Computed properties of SrScTe3 (C2/m)

SrScTe3 was derived from BaScTe3 (C2/m) by replacing Ba by Sr.

Method
We optimised the atoms and lattice with plane-wave PBEsol in our DFT code, keeping the symmetry. We then ran the hybrid HSE06 (our DFT code) on the result. For comparison we relaxed it with the machine-learned potential PET-OMat-S and r2SCAN (our DFT code).

Computing times, on virtual CPUs of a shared Intel Xeon server
Method | k-points | One run
PBEsol (our DFT code) | 5×5×3 | 2 min on 1 CPU
r2SCAN (our DFT code) | 5×5×3 | 85 s on 1 CPU
MVS (VASP) | 5×5×3 | not given
HSE06 (our DFT code) | 3×3×2 | 74 s on 2 CPUs
PET-OMat-S | n/a | under 1 s on 1 CPU
One run is the wall time to compute the 10-atom cell from scratch, at fixed geometry with those k-points, plus any analysis of its bands, orbitals and charges, which differs between methods.

Spin-orbit coupling is left out of the properties listed below, though the crystal holds Te.

Structure
The crystal is monoclinic (C2/m). Its primitive cell in extended XYZ format, in Å:
10
Lattice="7.7125 -2.8395 -0.0332 7.7125 2.8395 -0.0332 -1.7859 0 8.0288" pbc="T T T"
Sc 5.195 0 0.715
Sc 8.444 0 7.247
Te 0.8 0 7.579
Te 12.839 0 0.384
Te 4.648 0 3.462
Te 8.991 0 4.5
Te 5.581 0 6.603
Te 8.058 0 1.359
Sr 1.512 0 2.741
Sr 12.127 0 5.222

Sr has 6 Te at 3.22 to 3.37 Å; Sc has 6 Te at 2.80 to 3.05 Å.

Stability
At 0 K, PBEsol finds no imaginary vibration at the zone centre.

Properties
Band gap (eV): PBEsol gives 1.08, HSE06 gives 1.66, r2SCAN gives 1.35
Formation energy (eV/atom): PBEsol gives −1.188, PET-OMat-S gives −1.221, r2SCAN gives −1.419
Volume per atom (Å³): PBEsol gives 35.13, PET-OMat-S gives 37.56, r2SCAN gives 37.15
Mean static permittivity: r2SCAN gives 15.5
Bulk modulus (GPa): PBEsol gives 28, PET-OMat-S gives 28, r2SCAN gives 29
Harmonic-mean electron mass (m_e): r2SCAN gives 0.792
Long-wavelength refractive index: r2SCAN gives 2.88

In PBEsol the gap is indirect; the valence edge is mainly Te p; the conduction edge is mainly Sc d and Te p.